Relaxed structures: Al4AsSb3

In strained Al4AsSb3, one Sb atom in 12 (site 3 of 3) was replaced by S, Ge or Sn. All runs used one cell of 32 atoms, in which the atoms and the lattice normal to the strained plane relaxed.

Al4AsSb3 (R3m), under +3% of biaxial strain in the (0001) plane ({111} on the underlying cubic axes), relaxed in PBEsol:
{"group": "R3m", "cell": {"a": 4.399, "c": 41.159}, "sites": [["Al", "3a", 0, 0, 0.0032], ["Al", "3a", 0, 0, 0.2506], ["Al", "3a", 0, 0, 0.4982], ["Al", "3a", 0, 0, 0.7458], ["As", "3a", 0, 0, 0.0632], ["Sb", "3a", 0, 0, 0.3154], ["Sb", "3a", 0, 0, 0.563], ["Sb", "3a", 0, 0, 0.8106]]}

S substituting for Sb (site 3 of 3) in Al4AsSb3 (R3m), under +3% of biaxial strain in the (0001) plane ({111} on the underlying cubic axes), 1 in 12, relaxed in PBEsol:
{"group": "R3m", "cell": {"a": 8.798, "c": 40.53}, "sites": [["Al", "3a", 0, 0, 0.251], ["Al", "3a", 0, 0, 0.5022], ["Al", "3a", 0, 0, 0.7514], ["Al", "3a", 0, 0, 0.9965], ["Al", "9b", 0.0017, 0.5009, 0.9959], ["Al", "9b", 0.167, 0.3341, 0.0826], ["Al", "9b", 0.1674, 0.3349, 0.5882], ["Al", "9b", 0.1731, 0.3462, 0.8372], ["As", "3a", 0, 0, 0.9361], ["As", "9b", 0.0033, 0.5017, 0.9348], ["S", "3a", 0, 0, 0.1901], ["Sb", "3a", 0, 0, 0.4369], ["Sb", "3a", 0, 0, 0.6845], ["Sb", "9b", 0.0001, 0.5001, 0.684], ["Sb", "9b", 0.0005, 0.5003, 0.1896], ["Sb", "9b", 0.1692, 0.3384, 0.7715]]}

Ge substituting for Sb (site 3 of 3) in Al4AsSb3 (R3m), under +3% of biaxial strain in the (0001) plane ({111} on the underlying cubic axes), 1 in 12, relaxed in PBEsol:
{"group": "R3m", "cell": {"a": 8.798, "c": 40.845}, "sites": [["Al", "3a", 0, 0, 0.2505], ["Al", "3a", 0, 0, 0.5028], ["Al", "3a", 0, 0, 0.7505], ["Al", "3a", 0, 0, 0.9964], ["Al", "9b", 0.0009, 0.5004, 0.7497], ["Al", "9b", 0.002, 0.501, 0.2538], ["Al", "9b", 0.1667, 0.3334, 0.3297], ["Al", "9b", 0.177, 0.3539, 0.8371], ["As", "3a", 0, 0, 0.9361], ["As", "9b", 0.0008, 0.5004, 0.936], ["Ge", "3a", 0, 0, 0.1895], ["Sb", "3a", 0, 0, 0.4373], ["Sb", "3a", 0, 0, 0.6849], ["Sb", "9b", 0, 0.5, 0.6844], ["Sb", "9b", 0.1672, 0.3343, 0.7714], ["Sb", "9b", 0.1685, 0.337, 0.5219]]}

Sn substituting for Sb (site 3 of 3) in Al4AsSb3 (R3m), under +3% of biaxial strain in the (0001) plane ({111} on the underlying cubic axes), 1 in 12, relaxed in PBEsol:
{"group": "R3m", "cell": {"a": 8.798, "c": 41.355}, "sites": [["Al", "3a", 0, 0, 0.2539], ["Al", "3a", 0, 0, 0.5018], ["Al", "3a", 0, 0, 0.7488], ["Al", "3a", 0, 0, 0.9966], ["Al", "9b", 0, 0.5, 0.7491], ["Al", "9b", 0.0012, 0.5006, 0.2543], ["Al", "9b", 0.1671, 0.3341, 0.3301], ["Al", "9b", 0.1681, 0.3362, 0.8347], ["As", "3a", 0, 0, 0.9369], ["As", "9b", 0.1671, 0.3342, 0.2706], ["Sb", "3a", 0, 0, 0.4372], ["Sb", "3a", 0, 0, 0.6847], ["Sb", "9b", 0.0011, 0.5006, 0.437], ["Sb", "9b", 0.1667, 0.3334, 0.018], ["Sb", "9b", 0.1672, 0.3343, 0.5228], ["Sn", "3a", 0, 0, 0.1902]]}
